Magnetic moments of EuAl2Ge (Pnma)

The starting structure is Materials Project mp-1190090.

Method
VASP relaxed the atoms and the lattice in PBE+U, with PBE PAW potentials (Al, Ge_d, Eu), a 520 eV cutoff, Gaussian smearing of 0.1 eV, U = 6 eV on Eu f and 4×6×3 k-points along the computed cell's own vectors. The spins are collinear and spin–orbit coupling is left out, so no moment has an orbital part. An atom's moment is the part within a sphere round it, so the atoms' moments needn't add up to the cell's. In a test, a search of spin orders like the one below ended with antiparallel spins for three in four known antiferromagnets, and with parallel ones for seven in eight ferromagnets.

Computing times, on virtual CPUs of a shared server
Method | k-points | Work | Runs | Total CPU time
PBE+U (VASP) | 4×6×3 | 1 cell of 16 atoms, relaxed | 5 | 8.2 h
A total includes any relaxation, mostly from another method's geometry, and further runs for band edges, spin states, other properties or references, whose cells and meshes can differ.

The PBE+U formation energy is against the pure elements, each relaxed by the same method, and has no fitted corrections. In a test on known compounds, such values lay typically 0.05 eV per atom from measured enthalpies, and over 0.18 in one case of ten. It doesn't show whether the crystal is stable against other compounds.

Results
Net spin moment of the 16-atom cell: PBE+U gives 28.21 μB
Formation energy: PBE+U gives −0.411 eV/atom
Volume: PBE+U gives 22.46 Å³ per atom

In PBE+U the state given has parallel spins, and no gap or one of under 0.1 eV. Its spins started with sizes of 7 μB on Eu. The crystal was first relaxed from a start with parallel spins, and two other patterns of signs were then tried at that geometry. The first state is the one given. The nearest other had antiparallel spins that cancel, and lay within 1 meV per atom of Eu of it, above or below. So small a difference leaves the true order open. The relaxation kept the symmetry of the atoms and their starting spins. Any distortions of under 0.02 Å were then averaged out.

Structure
The crystal is orthorhombic, Pnma (No. 62), with a = 7.335 Å, b = 4.326 Å, c = 11.323 Å. These and the sites are of the conventional cell, and the computed one has 16 atoms.

Element | Site | Position | Spin moment in PBE+U (μB)
Al | 4c | 0.0313, 3/4, 0.3440 | −0.01
Al | 4c | 0.3540, 1/4, 0.0635 | −0.01
Ge | 4c | 0.1775, 3/4, 0.1420 | −0.02
Eu | 4c | 0.3594, 1/4, 0.3613 | 6.72

Experiment
The measured lattice constant b is 4.306 Å (Zhao et al., 2008), while PBE+U gives 4.326 Å. The measured lattice constant a is 7.294 Å (Zhao et al., 2008), while PBE+U gives 7.335 Å. The measured lattice constant c is 11.237 Å (Zhao et al., 2008), while PBE+U gives 11.323 Å.